Relaxed structures from a DFT study of Si on O's site in Ga2O3 (R-3c)

They can include metastable forms and reference structures, such as a clean host or a free molecule. Learned potentials proposed many of the starting structures, and made any amorphous part.

A periodic cell (Ga32O47Si, charge +4), relaxed in r2SCAN:
80
Lattice="-4.9855 -8.6352 0 -9.971 0 0 -4.9855 -2.8784 -8.9624" pbc="T T T"
Ga -9.94 -5.757 -8.951
Ga -14.918 -8.631 -8.627
Ga -9.908 -8.576 -8.616
Ga -12.406 -4.37 -8.615
Ga -7.513 -4.317 -8.626
Ga -4.969 -2.877 -8.558
O -11.648 -8.753 -7.862
O -6.475 -5.732 -7.867
O -6.707 -2.751 -7.864
O -13.939 -10.077 -7.823
O -8.968 -10.075 -7.844
O -16.674 -8.755 -7.837
O -14.162 -7.044 -7.823
O -14.144 -4.402 -7.81
O -11.693 -2.768 -7.833
O -9.175 -7.062 -7.745
O -11.451 -5.757 -7.749
O -9.186 -4.441 -7.746
Ga -12.428 -7.222 -6.98
Ga -7.418 -7.172 -6.981
Ga -9.948 -2.857 -6.976
Ga -17.421 -10.041 -6.486
Ga -14.906 -5.743 -6.452
Ga -12.394 -10.111 -6.449
Ga -9.93 -5.751 -6.235
O -15.721 -10.225 -5.613
O -10.647 -10.215 -5.575
O -13.146 -8.524 -5.613
O -8.213 -8.54 -5.581
O -15.901 -7.167 -5.617
O -13.197 -5.85 -5.572
O -5.661 -4.168 -5.576
O -8.396 -2.877 -5.574
Si -4.663 -2.873 -5.565
O -10.917 -7.22 -5.532
O -8.159 -5.867 -5.537
O -10.736 -4.167 -5.539
Ga -14.917 -8.639 -4.919
Ga -9.921 -8.641 -4.698
Ga -12.435 -4.347 -4.667
Ga -7.408 -4.277 -4.701
Ga -12.407 -7.214 -4.167
Ga -7.439 -7.164 -4.17
Ga -9.948 -2.898 -4.171
O -6.466 -8.631 -3.406
O -14.162 -7.322 -3.404
O -4.173 -1.356 -3.351
O -9.188 -1.309 -3.407
O -11.46 -8.654 -3.285
O -9.173 -7.342 -3.325
O -11.692 -5.629 -3.314
O -6.664 -5.63 -3.288
O -8.953 -4.311 -3.327
O -3.983 -4.313 -3.309
O -11.691 -2.985 -3.317
O -6.703 -2.998 -3.288
Ga -4.968 -2.875 -2.589
Ga -9.935 -5.757 -2.525
Ga -4.925 -5.811 -2.529
Ga -7.513 -1.436 -2.53
Ga -2.436 -1.383 -2.54
Ga -14.927 -8.632 -2.201
Ga -9.934 -8.582 -1.899
Ga -12.397 -4.348 -1.884
Ga -7.497 -4.329 -1.899
O -5.671 -4.328 -1.164
O -3.337 -2.777 -1.162
O -5.842 -1.527 -1.165
O -8.193 -8.797 -1.111
O -10.689 -7.056 -1.089
O -13.447 -5.755 -1.092
O -8.441 -5.757 -1.094
O -10.686 -4.457 -1.099
O -8.192 -2.717 -1.081
O -13.304 -8.737 -1.03
O -5.672 -7.189 -1.026
O -10.832 -1.35 -1.028
Ga -12.397 -7.163 -0.303
Ga -7.497 -7.184 -0.288
Ga -9.933 -2.927 -0.288

A periodic cell (Ga32O47Si, charge +3, atomic moments summing to 0.7 μB), relaxed in r2SCAN:
80
Lattice="-4.9855 -8.6352 0 -9.971 0 0 -4.9855 -2.8784 -8.9624" pbc="T T T"
Ga -14.944 -8.656 -8.67
Ga -9.919 -8.592 -8.667
Ga -12.411 -4.4 -8.694
Ga -7.531 -4.342 -8.665
Ga -4.981 -2.904 -8.525
O -13.952 -10.092 -7.871
O -8.978 -10.087 -7.915
O -16.68 -8.807 -7.861
O -11.666 -8.766 -7.92
O -14.182 -7.073 -7.873
O -6.504 -5.774 -7.931
O -14.159 -4.467 -7.906
O -11.704 -2.81 -7.902
O -6.73 -2.767 -7.914
O -9.186 -7.071 -7.816
O -11.461 -5.789 -7.829
O -9.218 -4.461 -7.819
Ga -12.447 -7.235 -7.035
Ga -7.433 -7.233 -7.034
Ga -9.973 -2.868 -7.034
Ga -12.406 -10.121 -6.497
Ga -14.934 -5.75 -6.509
Ga -17.526 -10.176 -6.449
Ga -9.945 -5.763 -6.324
O -15.734 -10.247 -5.659
O -10.663 -10.17 -5.661
O -13.168 -8.533 -5.666
O -15.915 -7.183 -5.665
O -5.723 -4.185 -5.701
O -8.226 -8.545 -5.627
O -10.94 -7.217 -5.6
O -13.218 -5.86 -5.631
O -8.181 -5.888 -5.603
O -10.747 -4.187 -5.601
O -8.415 -2.892 -5.636
Si -4.745 -2.878 -5.366
Ga -14.939 -8.659 -4.964
Ga -9.94 -8.62 -4.753
Ga -7.435 -4.304 -4.775
Ga -12.463 -4.336 -4.739
Ga -12.427 -7.213 -4.22
Ga -7.452 -7.181 -4.225
Ga -9.968 -2.912 -4.229
O -9.199 -1.332 -3.451
O -6.467 -8.64 -3.444
O -14.173 -7.352 -3.445
O -9.183 -7.325 -3.381
O -11.68 -5.646 -3.38
O -8.969 -4.325 -3.389
O -11.711 -2.994 -3.37
O -11.479 -8.654 -3.346
O -6.674 -5.648 -3.35
O -3.938 -4.436 -3.291
O -6.745 -3.024 -3.339
O -4.164 -1.242 -3.324
Ga -4.935 -2.896 -2.832
Ga -9.944 -5.764 -2.576
Ga -7.515 -1.445 -2.578
Ga -2.424 -1.389 -2.554
Ga -4.951 -5.862 -2.539
Ga -14.923 -8.661 -2.225
Ga -7.501 -4.347 -1.96
Ga -9.936 -8.6 -1.947
Ga -12.416 -4.392 -1.936
O -10.701 -4.478 -1.153
O -5.685 -4.374 -1.221
O -3.347 -2.793 -1.238
O -5.87 -1.548 -1.237
O -13.306 -8.766 -1.083
O -8.2 -8.8 -1.13
O -5.688 -7.208 -1.079
O -10.7 -7.078 -1.138
O -13.442 -5.794 -1.115
O -8.453 -5.768 -1.146
O -8.211 -2.75 -1.146
O -10.853 -1.375 -1.079
Ga -12.403 -7.192 -0.314
Ga -7.508 -7.192 -0.332
Ga -9.944 -2.949 -0.34
Ga -4.971 -2.904 -0.109

A periodic cell (Ga32O47Si, charge +2), relaxed in r2SCAN:
80
Lattice="-4.9855 -8.6352 0 -9.971 0 0 -4.9855 -2.8784 -8.9624" pbc="T T T"
Ga -14.969 -8.619 -8.689
Ga -9.986 -8.607 -8.658
Ga -12.468 -4.305 -8.64
Ga -7.508 -4.327 -8.584
O -13.974 -10.061 -7.889
O -9.013 -10.072 -7.851
O -16.712 -8.695 -7.869
O -14.222 -7.056 -7.88
O -9.229 -7.023 -7.873
O -9.238 -4.434 -7.858
O -11.685 -2.718 -7.893
O -11.701 -8.787 -7.824
O -11.504 -5.741 -7.827
O -6.482 -5.732 -7.833
O -6.776 -2.738 -7.848
O -14.163 -4.394 -7.734
Ga -5.066 -2.848 -7.114
Ga -12.473 -7.226 -7.048
Ga -7.51 -7.124 -7.016
Ga -9.964 -2.856 -7.04
Ga -17.392 -9.899 -6.557
Ga -12.458 -10.092 -6.42
Ga -14.985 -5.784 -6.445
Ga -9.981 -5.745 -6.443
O -15.501 -10.162 -5.661
O -8.288 -8.33 -5.651
O -10.64 -10.294 -5.6
O -13.163 -8.552 -5.576
O -15.941 -7.198 -5.594
O -10.966 -7.184 -5.6
O -13.284 -6.071 -5.636
O -8.246 -5.85 -5.623
O -10.693 -4.186 -5.603
O -5.709 -4.192 -5.588
O -8.397 -2.914 -5.617
Ga -9.974 -8.628 -4.851
Ga -12.491 -4.611 -4.918
Ga -14.919 -8.609 -4.773
Ga -7.508 -4.364 -4.769
Si -12.755 -2.385 -4.696
Ga -12.44 -7.294 -4.169
Ga -7.496 -7.204 -4.198
Ga -9.861 -2.844 -4.247
Ga -5.158 -3.095 -4.096
O -3.939 -1.606 -3.672
O -11.392 -8.718 -3.37
O -6.51 -8.619 -3.351
O -11.762 -5.621 -3.387
O -6.764 -5.636 -3.359
O -9.017 -4.311 -3.361
O -11.653 -2.722 -3.431
O -14.178 -7.354 -3.34
O -9.244 -7.389 -3.343
O -6.805 -3.031 -3.319
O -9.187 -1.304 -3.328
O -4.109 -4.391 -3.208
Ga -10.004 -5.733 -2.576
Ga -5.061 -5.831 -2.482
Ga -7.483 -1.446 -2.49
Ga -2.422 -1.316 -2.3
Ga -14.919 -8.632 -1.954
Ga -10.043 -8.526 -1.874
Ga -12.558 -4.36 -1.925
Ga -7.519 -4.324 -1.911
O -10.786 -4.402 -1.192
O -5.921 -1.439 -1.176
O -13.199 -8.777 -1.115
O -8.301 -8.75 -1.125
O -5.771 -7.093 -1.113
O -10.791 -6.99 -1.14
O -13.489 -5.785 -1.083
O -8.508 -5.757 -1.134
O -5.802 -4.454 -1.072
O -8.244 -2.734 -1.081
O -3.23 -2.727 -1.126
O -10.925 -1.38 -1.032
Ga -12.5 -7.2 -0.311
Ga -7.507 -7.169 -0.295
Ga -9.986 -2.894 -0.315
Ga -4.999 -2.88 -0.305

A periodic cell (Ga32O47Si, charge +2), relaxed in r2SCAN:
80
Lattice="-4.9855 -8.6352 0 -9.971 0 0 -4.9855 -2.8784 -8.9624" pbc="T T T"
Ga -14.984 -8.683 -8.656
Ga -10.037 -8.563 -8.708
Ga -7.419 -4.271 -8.619
O -9.06 -10.007 -8.012
O -11.735 -8.778 -7.867
O -14.243 -7.067 -7.9
O -9.193 -7.029 -7.865
O -9.178 -4.459 -7.89
O -13.985 -10.109 -7.843
O -16.703 -8.851 -7.829
O -6.432 -5.738 -7.831
O -6.67 -2.725 -7.793
O -11.676 -5.651 -7.727
O -11.765 -3.115 -7.607
O -13.874 -4.344 -7.521
Ga -12.536 -7.311 -7.047
Ga -7.416 -7.274 -7.017
Ga -9.93 -2.908 -7.003
Ga -4.914 -2.712 -6.942
Si -12.304 -4.503 -6.535
Ga -12.484 -10.101 -6.433
Ga -9.798 -5.879 -6.423
Ga -14.998 -5.764 -6.413
Ga -17.681 -10.185 -6.122
O -13.195 -6 -5.755
O -10.645 -4.374 -5.744
O -15.732 -10.283 -5.575
O -13.238 -8.547 -5.611
O -8.258 -8.393 -5.573
O -15.92 -7.215 -5.608
O -10.948 -7.199 -5.644
O -8.117 -5.871 -5.609
O -5.663 -4.136 -5.555
O -8.47 -2.897 -5.593
O -10.781 -10.152 -5.542
Ga -14.971 -8.657 -4.805
Ga -9.985 -8.572 -4.763
Ga -7.459 -4.301 -4.779
Ga -12.649 -3.984 -4.433
Ga -7.482 -7.158 -4.165
Ga -12.468 -7.109 -4.223
Ga -9.957 -2.85 -4.178
Ga -5.127 -2.769 -4.125
O -11.486 -8.554 -3.381
O -6.504 -8.607 -3.355
O -14.202 -7.262 -3.401
O -6.738 -5.564 -3.351
O -9.034 -4.301 -3.371
O -6.815 -2.967 -3.352
O -9.252 -1.255 -3.37
O -4.232 -1.269 -3.355
O -9.238 -7.276 -3.339
O -11.787 -5.545 -3.33
O -4.123 -4.157 -3.233
O -11.654 -2.919 -3.236
Ga -7.511 -1.342 -2.696
Ga -10.024 -5.726 -2.548
Ga -5.016 -5.74 -2.546
Ga -2.501 -1.355 -2.472
Ga -14.981 -8.577 -1.959
Ga -9.981 -8.579 -1.942
Ga -7.523 -4.301 -1.935
Ga -12.48 -4.296 -1.832
O -13.212 -8.691 -1.172
O -5.794 -7.01 -1.182
O -8.327 -2.72 -1.153
O -5.962 -1.44 -1.178
O -8.235 -8.74 -1.112
O -10.795 -7.099 -1.062
O -13.517 -5.685 -1.147
O -8.504 -5.746 -1.125
O -10.764 -4.499 -1.108
O -3.185 -2.694 -1.096
O -5.809 -4.343 -1.046
O -10.883 -1.387 -1.028
Ga -7.494 -7.171 -0.312
Ga -12.556 -7.083 -0.283
Ga -10.03 -2.961 -0.341
Ga -4.909 -2.807 -0.328
Ga -7.514 -1.41 -0.041

A periodic cell (Ga32O47Si, charge +1, atomic moments summing to 0.8 μB), relaxed in r2SCAN:
80
Lattice="-4.9855 -8.6352 0 -9.971 0 0 -4.9855 -2.8784 -8.9624" pbc="T T T"
Ga -12.479 -4.459 -8.801
Ga -10.042 -8.588 -8.705
Ga -7.516 -4.318 -8.713
Ga -14.994 -8.653 -8.636
O -9.127 -10.063 -8.046
O -9.23 -7.041 -7.859
O -6.5 -5.715 -7.855
O -14.201 -4.493 -7.875
O -9.23 -4.44 -7.867
O -6.803 -2.744 -7.881
O -14.009 -10.095 -7.846
O -11.746 -8.773 -7.843
O -16.736 -8.746 -7.78
O -14.228 -7.088 -7.831
O -11.499 -5.797 -7.841
O -11.79 -3.013 -7.724
Ga -5.111 -2.823 -7.15
Ga -12.483 -7.215 -6.996
Ga -7.502 -7.076 -7.037
Ga -9.9 -2.905 -6.952
Ga -12.467 -10.059 -6.428
Ga -14.94 -5.762 -6.418
Ga -9.964 -5.769 -6.427
Si -12.865 -3.034 -6.36
Ga -17.211 -9.604 -6.089
O -10.688 -10.223 -5.616
O -15.481 -10.129 -5.565
O -13.161 -8.53 -5.564
O -15.932 -7.19 -5.59
O -10.937 -7.195 -5.585
O -13.24 -6.021 -5.562
O -8.214 -5.819 -5.622
O -5.705 -4.165 -5.6
O -8.398 -2.863 -5.588
O -8.302 -8.251 -5.546
O -10.586 -4.203 -5.544
Ga -9.992 -8.641 -4.754
Ga -7.472 -4.304 -4.786
Ga -14.87 -8.555 -4.705
Ga -12.425 -4.467 -4.688
Ga -12.436 -7.233 -4.172
Ga -7.501 -7.136 -4.138
Ga -9.938 -2.865 -4.142
Ga -5.074 -2.91 -4.147
O -4.188 -1.364 -3.475
O -6.518 -8.637 -3.407
O -6.718 -5.595 -3.365
O -4.023 -4.306 -3.367
O -6.759 -3.007 -3.352
O -11.454 -8.653 -3.344
O -14.172 -7.332 -3.319
O -9.242 -7.315 -3.292
O -11.714 -5.654 -3.331
O -8.986 -4.323 -3.331
O -11.676 -3.011 -3.325
O -9.209 -1.294 -3.307
Ga -7.485 -1.436 -2.551
Ga -2.493 -1.436 -2.556
Ga -4.989 -5.76 -2.531
Ga -9.981 -5.742 -2.497
Ga -7.503 -4.345 -1.95
Ga -14.961 -8.639 -1.908
Ga -10.007 -8.602 -1.908
Ga -12.481 -4.298 -1.924
O -8.266 -8.778 -1.156
O -5.816 -7.065 -1.192
O -5.963 -1.471 -1.153
O -13.205 -8.79 -1.108
O -8.501 -5.764 -1.109
O -13.473 -5.719 -1.144
O -10.761 -4.476 -1.094
O -5.768 -4.439 -1.127
O -8.271 -2.789 -1.141
O -3.266 -2.74 -1.13
O -10.97 -1.435 -1.115
O -10.809 -7.098 -1.021
Ga -12.574 -7.169 -0.251
Ga -7.52 -7.199 -0.318
Ga -10.01 -2.906 -0.301
Ga -4.985 -2.885 -0.291

A periodic cell (Ga76O113Si, charge -2), relaxed in r2SCAN:
190
Lattice="7.4783 10.0743 4.4812 12.4638 -1.4392 -4.4812 -4.9855 11.5135 -4.4812" pbc="T T T"
O 8.4 11.607 -8.052
O 8.191 8.389 -7.963
O 5.719 10.208 -7.883
Ga 7.464 10.135 -7.158
Ga 7.457 7.206 -6.44
Ga 4.941 11.534 -6.426
Ga 10.15 11.768 -6.347
O 9.22 4.36 -5.581
O 6.489 5.725 -5.605
O 11.504 5.745 -5.623
O 9.19 6.873 -5.613
O 4.189 7.027 -5.592
O 6.584 8.622 -5.605
O 11.911 8.713 -5.596
O 1.733 8.758 -5.619
O 3.976 10.066 -5.607
Si 9.022 10.072 -5.598
O 1.721 11.388 -5.609
O 11.907 11.44 -5.614
O 6.579 11.523 -5.606
O 4.183 13.112 -5.612
O 9.183 13.278 -5.594
O 6.483 14.415 -5.598
O 11.498 14.419 -5.587
O 9.212 15.787 -5.624
Ga 10.155 8.383 -4.865
Ga 7.471 4.298 -4.778
Ga 12.481 4.341 -4.782
Ga 0.001 8.65 -4.794
Ga 4.952 8.602 -4.778
Ga 7.452 12.937 -4.763
Ga 2.477 12.951 -4.771
Ga 9.972 17.304 -4.775
Ga 12.514 13.005 -4.744
Ga 12.419 1.501 -4.235
Ga 4.997 5.745 -4.194
Ga 9.936 5.673 -4.188
Ga -2.5 10.075 -4.172
Ga 2.51 10.081 -4.204
Ga 12.479 10.099 -4.179
Ga 4.977 14.395 -4.193
Ga 9.949 14.418 -4.174
Ga 12.475 18.688 -4.193
Ga 7.472 10.013 -4.031
O -1.637 11.626 -3.49
O 8.446 -0.008 -3.356
O 10.684 1.341 -3.421
O 13.208 3.06 -3.385
O 5.954 4.3 -3.357
O 10.95 4.308 -3.357
O 3.258 5.617 -3.36
O 13.22 5.658 -3.375
O 0.784 7.32 -3.372
O 10.736 7.272 -3.394
O -1.502 8.629 -3.36
O 3.478 8.631 -3.372
O 13.464 8.644 -3.353
O 0.787 9.931 -3.393
O 3.262 11.646 -3.373
O 0.995 12.953 -3.372
O 10.952 12.959 -3.371
O 3.245 14.268 -3.357
O 8.221 14.319 -3.354
O 13.232 14.258 -3.354
O 15.713 15.908 -3.365
O 5.736 15.969 -3.361
O 10.72 15.967 -3.365
O 13.414 17.222 -3.399
O 8.453 17.29 -3.36
O 10.731 18.58 -3.368
O 8.22 2.988 -3.35
O 8.217 5.576 -3.342
O 5.711 7.283 -3.304
O 5.725 9.936 -3.32
O 13.245 11.655 -3.335
O 5.935 12.996 -3.324
O -1.73 14.325 -3.329
O 10.828 9.965 -3.232
O 8.189 11.761 -3.239
O 8.398 8.54 -3.147
Ga 9.963 11.514 -2.551
Ga 4.973 2.871 -2.531
Ga 9.966 2.872 -2.528
Ga 14.927 2.971 -2.532
Ga 7.442 7.126 -2.48
Ga -2.499 7.171 -2.549
Ga 2.525 7.186 -2.538
Ga 12.467 7.212 -2.53
Ga 0.018 11.493 -2.548
Ga 4.993 11.532 -2.53
Ga 14.964 11.506 -2.521
Ga 2.493 15.829 -2.529
Ga 12.455 15.824 -2.53
Ga 7.474 15.851 -2.537
Ga 9.956 20.142 -2.54
Ga 2.505 4.321 -1.953
Ga 0.062 8.589 -1.989
Ga 9.929 8.641 -1.963
Ga 14.955 8.642 -1.951
Ga 17.456 12.917 -1.952
Ga 9.961 17.263 -1.954
Ga 4.965 0.008 -1.939
Ga 7.475 4.287 -1.943
Ga 12.451 4.329 -1.943
Ga 4.994 8.635 -1.931
Ga 12.461 12.936 -1.936
Ga 2.502 12.96 -1.947
Ga 7.486 12.98 -1.911
Ga 0.008 17.278 -1.938
Ga 4.992 17.261 -1.949
O 1.528 2.904 -1.178
O 4.249 18.817 -1.152
O 6.501 20.131 -1.154
O 4.206 1.594 -1.122
O 6.482 2.875 -1.115
O -0.743 4.208 -1.137
O 4.231 4.198 -1.107
O 9.208 4.191 -1.114
O 1.751 5.894 -1.129
O 6.727 5.857 -1.099
O 11.706 5.891 -1.13
O 16.688 5.893 -1.129
O 4.014 7.191 -1.112
O 9.003 7.171 -1.059
O 13.97 7.216 -1.119
O 1.783 8.493 -1.135
O 11.684 8.485 -1.117
O 16.678 8.499 -1.123
O 4.229 10.205 -1.118
O 9.211 10.221 -1.1
O 14.188 10.198 -1.108
O 1.574 11.518 -1.124
O 6.486 11.523 -1.093
O 11.486 11.531 -1.088
O 16.452 11.493 -1.129
O 4.23 12.826 -1.113
O 9.231 12.846 -1.088
O 14.196 12.81 -1.108
O 1.776 14.541 -1.111
O 6.722 14.536 -1.109
O 11.707 14.509 -1.129
O 4.025 15.825 -1.119
O 8.989 15.836 -1.118
O 1.743 17.13 -1.128
O 6.731 17.141 -1.117
O 6.684 8.488 -1.044
Ga 2.45 1.434 -0.281
Ga 4.989 5.756 -0.282
Ga 9.977 5.753 -0.283
Ga 2.5 10.078 -0.298
Ga 7.475 10.069 -0.294
Ga 12.442 10.066 -0.302
Ga 17.446 10.065 -0.309
Ga 4.99 14.389 -0.294
Ga 9.977 14.402 -0.292
Ga 2.504 18.686 -0.328
Ga 4.981 2.877 0.293
Ga 2.495 7.216 0.286
Ga 7.491 7.195 0.318
Ga 12.454 7.206 0.292
Ga 4.99 11.512 0.295
Ga 9.972 11.521 0.288
Ga 14.942 11.501 0.303
Ga 2.515 15.815 0.302
Ga 7.48 15.835 0.29
O 5.737 4.44 1.126
O 8.452 5.745 1.137
O 3.476 5.784 1.117
O 5.746 7.051 1.136
O 10.735 7.06 1.124
O 3.258 8.769 1.118
O 8.233 8.767 1.128
O 13.215 8.77 1.112
O 5.963 10.075 1.12
O 10.949 10.073 1.12
O 3.26 11.384 1.13
O 8.237 11.381 1.113
O 13.213 11.377 1.131
O 5.751 13.091 1.113
O 10.734 13.089 1.12
O 3.483 14.373 1.121
O 8.457 14.409 1.108
O 5.749 15.697 1.12
Ga 4.991 8.639 1.943
Ga 9.968 8.628 1.95
Ga 7.501 12.952 1.927
Ga 7.474 10.08 2.532
O 6.485 8.628 3.335
O 9.211 9.928 3.339
O 6.68 11.655 3.289

A periodic cell (Ga76O113Si), relaxed in r2SCAN:
190
Lattice="7.4783 10.0743 4.4812 12.4638 -1.4392 -4.4812 -4.9855 11.5135 -4.4812" pbc="T T T"
O 8.341 11.621 -8.102
O 8.207 8.361 -7.964
O 5.715 10.207 -7.865
Ga 7.446 10.191 -7.16
Ga 7.491 7.214 -6.439
Ga 4.966 11.52 -6.423
Si 9.494 9.948 -6.311
Ga 10.241 11.958 -6.082
O 9.23 4.384 -5.586
O 6.502 5.756 -5.598
O 11.503 5.75 -5.606
O 9.204 6.926 -5.589
O 4.219 7.046 -5.597
O 6.698 8.731 -5.55
O 1.749 8.76 -5.611
O 4.003 10.067 -5.607
O 1.729 11.38 -5.602
O 6.695 11.398 -5.58
O 11.987 11.464 -5.562
O 4.223 13.084 -5.594
O 9.159 13.34 -5.566
O 6.492 14.403 -5.603
O 11.503 14.397 -5.592
O 9.224 15.793 -5.626
O 11.93 8.721 -5.536
Ga 7.487 4.317 -4.777
Ga 12.49 4.351 -4.784
Ga 0.026 8.624 -4.779
Ga 4.961 8.605 -4.776
Ga 2.485 12.943 -4.772
Ga 7.45 12.956 -4.768
Ga 9.984 17.309 -4.781
Ga 10.073 8.501 -4.723
Ga 12.584 13.039 -4.707
Ga 12.393 1.536 -4.259
Ga -2.512 9.928 -4.308
Ga 5.004 5.749 -4.187
Ga 9.959 5.702 -4.19
Ga 7.386 10.02 -4.186
Ga 2.51 10.076 -4.197
Ga 4.983 14.39 -4.19
Ga 9.972 14.448 -4.155
Ga 12.472 18.691 -4.201
Ga 12.532 10.095 -4.143
O 8.281 11.583 -3.476
O 8.454 -0.002 -3.353
O 10.7 1.319 -3.372
O 13.209 3.064 -3.386
O 5.963 4.309 -3.353
O 10.956 4.314 -3.354
O 3.265 5.617 -3.37
O 13.231 5.658 -3.377
O 0.786 7.316 -3.367
O 10.734 7.293 -3.355
O -1.492 8.582 -3.374
O 3.481 8.628 -3.371
O 8.457 8.646 -3.354
O 0.776 9.933 -3.384
O 3.261 11.643 -3.37
O 0.969 12.92 -3.357
O 10.956 12.95 -3.394
O 5.978 12.954 -3.354
O 3.247 14.254 -3.366
O 15.726 15.911 -3.362
O 5.755 15.956 -3.375
O 10.744 15.976 -3.358
O 8.465 17.271 -3.362
O 13.43 17.257 -3.361
O 10.734 18.583 -3.367
O 8.225 3.001 -3.34
O 8.231 5.607 -3.348
O 5.741 7.31 -3.343
O 13.492 8.643 -3.328
O 5.709 9.939 -3.342
O 10.813 9.943 -3.297
O 13.269 11.661 -3.302
O -1.747 14.285 -3.298
O 8.234 14.259 -3.335
O 13.265 14.269 -3.338
O -1.836 11.366 -3.216
Ga 14.926 2.994 -2.566
Ga 9.989 11.499 -2.551
Ga 4.979 2.883 -2.519
Ga 9.965 2.881 -2.531
Ga -2.49 7.167 -2.528
Ga 2.523 7.187 -2.543
Ga 7.486 7.19 -2.541
Ga 12.485 7.21 -2.526
Ga 0.064 11.462 -2.473
Ga 4.986 11.517 -2.525
Ga 14.993 11.509 -2.504
Ga 2.505 15.831 -2.541
Ga 7.488 15.833 -2.533
Ga 12.478 15.832 -2.521
Ga 9.963 20.148 -2.541
Ga 2.507 4.332 -1.977
Ga 0.048 8.598 -1.957
Ga 17.463 12.929 -1.963
Ga 5.013 17.244 -1.979
Ga 0.011 17.268 -1.954
Ga 9.975 17.269 -1.954
Ga 4.966 0.003 -1.922
Ga 7.47 4.303 -1.943
Ga 12.458 4.336 -1.947
Ga 4.997 8.626 -1.939
Ga 9.981 8.649 -1.935
Ga 14.968 8.645 -1.939
Ga 12.483 12.935 -1.916
Ga 2.52 12.959 -1.942
Ga 7.487 12.963 -1.948
O 1.52 2.922 -1.203
O 9.227 12.812 -1.155
O 4.224 18.793 -1.199
O 6.476 2.862 -1.109
O -0.745 4.219 -1.142
O 4.225 4.17 -1.11
O 9.211 4.183 -1.12
O 1.757 5.894 -1.134
O 6.731 5.874 -1.119
O 11.711 5.894 -1.129
O 16.705 5.883 -1.128
O 4.029 7.182 -1.126
O 9 7.196 -1.134
O 13.98 7.218 -1.111
O 1.791 8.496 -1.133
O 6.733 8.496 -1.125
O 11.714 8.499 -1.111
O 16.694 8.494 -1.121
O 4.257 10.2 -1.115
O 9.223 10.209 -1.127
O 14.211 10.206 -1.09
O 1.608 11.516 -1.104
O 6.529 11.509 -1.146
O 11.493 11.514 -1.104
O 16.472 11.512 -1.114
O 4.259 12.818 -1.127
O 14.21 12.821 -1.088
O 1.812 14.546 -1.112
O 6.735 14.525 -1.126
O 11.714 14.509 -1.134
O 4.041 15.824 -1.135
O 9.006 15.83 -1.13
O 1.743 17.124 -1.133
O 6.743 17.135 -1.132
O 6.501 20.117 -1.138
O 4.168 1.529 -1.03
Ga 2.386 1.474 -0.277
Ga 5.002 5.74 -0.302
Ga 9.973 5.755 -0.313
Ga 2.529 10.067 -0.287
Ga 7.488 10.066 -0.304
Ga 12.471 10.068 -0.282
Ga 17.444 10.068 -0.314
Ga 5.011 14.386 -0.301
Ga 9.977 14.387 -0.314
Ga 2.48 18.675 -0.328
Ga 4.97 2.856 0.315
Ga 2.507 7.22 0.274
Ga 7.484 7.186 0.284
Ga 12.472 7.195 0.297
Ga 5.004 11.509 0.297
Ga 9.984 11.512 0.285
Ga 14.948 11.512 0.32
Ga 2.555 15.82 0.299
Ga 7.488 15.833 0.287
O 5.742 4.43 1.121
O 8.465 5.741 1.097
O 3.491 5.783 1.102
O 5.754 7.054 1.117
O 10.734 7.056 1.097
O 3.272 8.764 1.117
O 8.238 8.758 1.099
O 13.214 8.765 1.129
O 5.98 10.061 1.092
O 10.957 10.073 1.12
O 3.282 11.384 1.141
O 8.251 11.374 1.098
O 5.766 13.085 1.094
O 10.744 13.077 1.103
O 3.502 14.37 1.119
O 8.471 14.393 1.078
O 5.759 15.69 1.116
O 13.206 11.382 1.157
Ga 5.003 8.633 1.937
Ga 9.971 8.627 1.897
Ga 7.505 12.947 1.906
Ga 7.48 10.079 2.527
O 6.493 8.631 3.336
O 9.225 9.92 3.343
O 6.663 11.656 3.259
